Crystal record: Ta5SbAs3 (Cm)

Ta5SbAs3 was derived from Ta5As4 (I4/m) by replacing 25% of the As by Sb in an ordered pattern.

How was it computed?
The DFT code relaxed the cell in PBEsol, with the DFT code's soft PAW datasets, plane waves to 420 eV, Gaussian smearing of 0.1 eV. A copy was also relaxed with the machine-learned potential PET-OMAD-S.

Computing times, on virtual CPUs of a shared Intel Xeon (Granite Rapids) server
Method | k-points | One run
PBEsol | 10×10×10 | 4.3 min on 4 CPUs
PET-OMAD-S | n/a | under 1 s on 1 CPU
One run is the wall time to compute the 9-atom cell from scratch, at fixed geometry with those k-points, plus any analysis of its bands, orbitals and charges, which differs between methods.

The density of states is a broadened average over interpolated bands, and can be 20% or more from the value at the Fermi level itself.

What does the calculation predict?
Property | PBEsol | PET-OMAD-S
Formation energy (eV/atom) | −0.472 | −0.470
Volume per atom (Å³) | 18.54 | 18.66
Bulk modulus (GPa) | n/a | 121
Density of states within 0.4 eV of E_F (states/eV per atom) | 0.36 | n/a

It has no band gap in PBEsol, and the states at the Fermi level are mainly Ta d.

What is known of its stability?
At 0 K, PET-OMAD-S finds no imaginary vibration in a supercell of 36 atoms.

Where are the atoms?
The crystal is monoclinic (Cm). Its primitive cell in JSON:
{"lattice_angstrom": [[0.0, 0.0, 3.4049], [5.0289, -4.8444, 1.7025], [5.0576, 4.8724, 1.7025]], "species": ["Sb", "As", "As", "As", "Ta", "Ta", "Ta", "Ta", "Ta"], "fractional": [[0.9522, 0.735, 0.3606], [0.2783, 0.672, 0.7715], [0.724, 0.3316, 0.2204], [0.0509, 0.2434, 0.6549], [0.6842, 0.9502, 0.6814], [0.3716, 0.328, 0.9287], [0.6359, 0.6725, 0.0556], [0.3039, 0.0664, 0.3258], [0.999, 0.001, 0.001]]}